Relaxed structures: Ti2SO

A uniaxial stress strained Ti2SO along [100]. Positive strain is tensile. Indices refer to the conventional cell of the ordered crystal (Imm2). On the hexagonal axes of the simpler crystal in which O and S aren't told apart, [100] is of the type <11-20>. The atoms and the rest of the lattice relaxed, so that the only stress is the imposed one.

Ti2SO (Imm2), -2% uniaxial strain along [100], relaxed in PBEsol (VASP):
{"group": "Imm2", "cell": {"a": 2.926, "b": 6.138, "c": 5.357}, "sites": [["O", "2b", 0, 0.5, 0.0103], ["S", "2a", 0, 0, 0.0107], ["Ti", "4d", 0, 0.2282, 0.6562]]}

Ti2SO (Imm2), -1% uniaxial strain along [100], relaxed in PBEsol (VASP):
{"group": "Imm2", "cell": {"a": 2.956, "b": 6.119, "c": 5.343}, "sites": [["O", "2b", 0, 0.5, 0.0093], ["S", "2a", 0, 0, 0.0112], ["Ti", "4d", 0, 0.2289, 0.6564]]}

Ti2SO (Imm2), +1% uniaxial strain along [100], relaxed in PBEsol (VASP):
{"group": "Imm2", "cell": {"a": 3.015, "b": 6.083, "c": 5.312}, "sites": [["O", "2b", 0, 0.5, 0.0069], ["S", "2a", 0, 0, 0.0125], ["Ti", "4d", 0, 0.2306, 0.657]]}

Ti2SO (Imm2), +2% uniaxial strain along [100], relaxed in PBEsol (VASP):
{"group": "Imm2", "cell": {"a": 3.045, "b": 6.066, "c": 5.29}, "sites": [["O", "2b", 0, 0.5, 0.0052], ["S", "2a", 0, 0, 0.0131], ["Ti", "4d", 0, 0.2318, 0.6575]]}

Ti2SO (Imm2), +2% uniaxial strain along [100], other dimensions held, relaxed in PBEsol (VASP):
{"group": "Imm2", "cell": {"a": 3.045, "b": 6.102, "c": 5.329}, "sites": [["O", "2b", 0, 0.5, 0.0073], ["S", "2a", 0, 0, 0.0126], ["Ti", "4d", 0, 0.2308, 0.6567]]}
